Relaxed structures: LuIrCoIn

In LuIrCoIn, a fraction x of the Lu atoms was replaced by Hf. Every composition used one cell of 12 atoms with 3 of these sites, and the atoms and the lattice relaxed.

LuIrCoIn (Imm2), relaxed in r2SCAN:
{"group": "Imm2", "cell": {"a": 4.556, "b": 4.557, "c": 6.439}, "sites": [["Co", "2b", 0, 0.5, 0.25], ["In", "2a", 0, 0, 0.5], ["Ir", "2b", 0, 0.5, 0.75], ["Lu", "2a", 0, 0, 0]]}

LuIrCoIn (Imm2), relaxed in PBEsol:
{"group": "Imm2", "cell": {"a": 4.527, "b": 4.53, "c": 6.399}, "sites": [["Co", "2b", 0, 0.5, 0.2499], ["In", "2a", 0, 0, 0.5], ["Ir", "2b", 0, 0.5, 0.7501], ["Lu", "2a", 0, 0, 0]]}

LuIrCoIn (started in Imm2), relaxed in HSE06:
{"group": "I-4m2", "cell": {"a": 4.562, "c": 6.446}, "sites": [["Co", "2c", 0, 0.5, 0.25], ["In", "2a", 0, 0, 0], ["Ir", "2d", 0, 0.5, 0.75], ["Lu", "2b", 0, 0, 0.5]]}

Lu2HfIr3Co3In3 (Imm2), spin-polarized, not the ground state, relaxed in PBEsol:
{"group": "Imm2", "cell": {"a": 4.509, "b": 13.525, "c": 6.397}, "sites": [["Co", "2b", 0, 0.5, 0.7362], ["Co", "4d", 0, 0.1621, 0.7574], ["Hf", "2a", 0, 0, 0.9999], ["In", "2a", 0, 0, 0.5019], ["In", "4d", 0, 0.3295, 0.499], ["Ir", "2b", 0, 0.5, 0.263], ["Ir", "4d", 0, 0.1625, 0.2431], ["Lu", "4d", 0, 0.3348, 0]]}

Lu2HfIr3Co3In3 (Imm2), spin-polarized, not the ground state, relaxed in HSE06:
{"group": "Imm2", "cell": {"a": 4.604, "b": 13.815, "c": 6.518}, "sites": [["Co", "2b", 0, 0.5, 0.7365], ["Co", "4d", 0, 0.1628, 0.7569], ["Hf", "2a", 0, 0, 0.001], ["In", "2a", 0, 0, 0.5028], ["In", "4d", 0, 0.3295, 0.4989], ["Ir", "2b", 0, 0.5, 0.2666], ["Ir", "4d", 0, 0.1615, 0.2412], ["Lu", "4d", 0, 0.3353, 0.9995]]}

LuHf2Ir3Co3In3 (Imm2), spin-polarized, not the ground state, relaxed in PBEsol:
{"group": "Imm2", "cell": {"a": 4.495, "b": 13.477, "c": 6.364}, "sites": [["Co", "2b", 0, 0.5, 0.7634], ["Co", "4d", 0, 0.171, 0.7429], ["Hf", "4d", 0, 0.332, 0.0001], ["In", "2a", 0, 0, 0.4979], ["In", "4d", 0, 0.3373, 0.5012], ["Ir", "2b", 0, 0.5, 0.2369], ["Ir", "4d", 0, 0.1706, 0.2568], ["Lu", "2a", 0, 0, 0.9998]]}
